Relaxed structures: Sb

The amount of Sn in strained Sb was varied, by putting it in place of one Sb atom in cells of 32, 16 and 8 atoms. In each cell the atoms and the lattice normal to the strained plane relaxed.

Sb (C2/m), under -1% of biaxial strain in the (10-10) plane, relaxed in PBE (VASP):
{"group": "C2/m", "cell": {"a": 7.645, "b": 4.335, "c": 4.586, "beta": 124.34}, "sites": [["Sb", "4i", 0.2346, 0.5, 0.2017]]}

Sn substituting for Sb in Sb (C2/m), under -1% of biaxial strain in the (10-10) plane, 3.12% Sn, relaxed in PBE (VASP):
32
Lattice="-8.6704 -3.7695 -5.0574 8.6704 -3.7695 -5.0574 0 -3.8225 10.1542" pbc="T T T"
Sb 0 -8.324 -7.589
Sb 0 -6.775 -5.037
Sb -2.157 -8.331 -3.777
Sb 2.157 -8.331 -3.777
Sb -6.501 -3.01 -3.79
Sb -2.159 -3.019 -3.79
Sb 2.159 -3.019 -3.79
Sb 6.501 -3.01 -3.79
Sb -4.331 -4.55 -2.518
Sb 0 -4.535 -2.507
Sb 4.331 -4.55 -2.518
Sb -2.167 -6.802 -1.242
Sb 2.167 -6.802 -1.242
Sb -4.331 -8.344 0.035
Sb 0 -8.343 0.026
Sb 4.331 -8.344 0.035
Sb -4.331 -3.033 0.022
Sb 4.331 -3.033 0.022
Sn 0 -2.943 0.012
Sb -2.153 -4.549 1.273
Sb 2.153 -4.549 1.273
Sb -4.329 -6.801 2.557
Sb 0 -6.815 2.561
Sb 4.329 -6.801 2.557
Sb -6.509 -8.366 3.835
Sb -2.174 -8.357 3.821
Sb 2.174 -8.357 3.821
Sb 6.509 -8.366 3.835
Sb -2.171 -3.046 3.807
Sb 2.171 -3.046 3.807
Sb 0 -4.578 5.079
Sb 0 -3.053 7.619

Sn substituting for Sb in Sb (C2/m), under -1% of biaxial strain in the (10-10) plane, 6.25% Sn, relaxed in PBE (VASP):
16
Lattice="8.6704 0 0 4.3352 -0.0052 7.5904 -4.3352 -7.5724 -2.525" pbc="T T T"
Sb -2.173 -6.816 -1.269
Sb 2.173 -6.816 -1.269
Sb 4.335 -3.051 0.017
Sn 0 -2.931 -0.004
Sb 2.141 -4.552 1.259
Sb 6.529 -4.552 1.259
Sb 0 -6.822 2.538
Sb 4.335 -6.749 2.529
Sb 4.335 -0.776 2.536
Sb 8.67 -0.773 2.542
Sb 2.184 -3.052 3.782
Sb 6.486 -3.052 3.782
Sb 4.335 -4.553 5.096
Sb 8.67 -4.565 5.068
Sb 6.51 -0.78 6.328
Sb 10.831 -0.78 6.328

Sn substituting for Sb in Sb (C2/m), under -1% of biaxial strain in the (10-10) plane, 12.5% Sn, relaxed in PBE (VASP):
8
Lattice="-4.3352 3.779 -2.5053 -4.3352 -3.779 2.5053 0 0.0243 7.5519" pbc="T T T"
Sb -4.335 2.985 0.019
Sb -6.51 0.749 1.247
Sb -2.161 0.749 1.247
Sb -4.335 -0.766 2.527
Sn -4.335 0.868 5.002
Sb -6.515 -0.749 6.307
Sb -2.155 -0.749 6.307
Sb -4.335 -2.991 7.551
